Hexagonal TiGaP from first principles

This crystal was derived from TaGaP (P-62m; itself made from TiCrP by substitution) by replacing Ta by Ti.

Quantum ESPRESSO relaxed the cell in PBEsol, with GBRV 1.5 ultrasoft PBEsol pseudopotentials, cutoffs of 50 Ry for the orbitals and 400 Ry for the density, and Gaussian smearing of 0.1 eV. A copy was also relaxed with the machine-learned potential MACE-MPA-0.

Computing times, on virtual CPUs of a shared server
Method | k-points | One run
PBEsol (Quantum ESPRESSO) | 6×6×10 | 3.3 min on 8 CPUs
MACE-MPA-0 | n/a | under 1 s on 1 CPU
One run is the wall time to compute the 9-atom cell from scratch, at fixed geometry with those k-points, plus any analysis of its bands, orbitals and charges, which differs between methods.

A machine-learned potential finds that this structure, once disturbed, distorts and gains at least 25 meV per atom. The density of states is a broadened average over interpolated bands, and can be 20% or more from the value at the Fermi level itself. The formation energy's elemental references include orthorhombic P.

Property | PBEsol | MACE-MPA-0
Formation energy (eV/atom) | −0.524 | −0.548
Volume per atom (Å³) | 14.96 | 15.18
Density of states at E_F (states/eV per atom) | 0.70 | n/a

It has no band gap in PBEsol, and the states at the Fermi level are mainly Ti d.

At 0 K, MACE-MPA-0 finds it unstable against strain.

The crystal is hexagonal (P-62m). Its primitive cell in fractional coordinates:
a, b, c = 6.659, 6.659, 3.507 Å; α, β, γ = 90°, 90°, 120°
P 0.6667 0.3333 0
P 0.3333 0.6667 0
P 0 0 0.5
Ga 0.3944 0.3944 0.5
Ga 0.6056 0 0.5
Ga 0 0.6056 0.5
Ti 0 0.2718 0
Ti 0.2718 0 0
Ti 0.7282 0.7282 0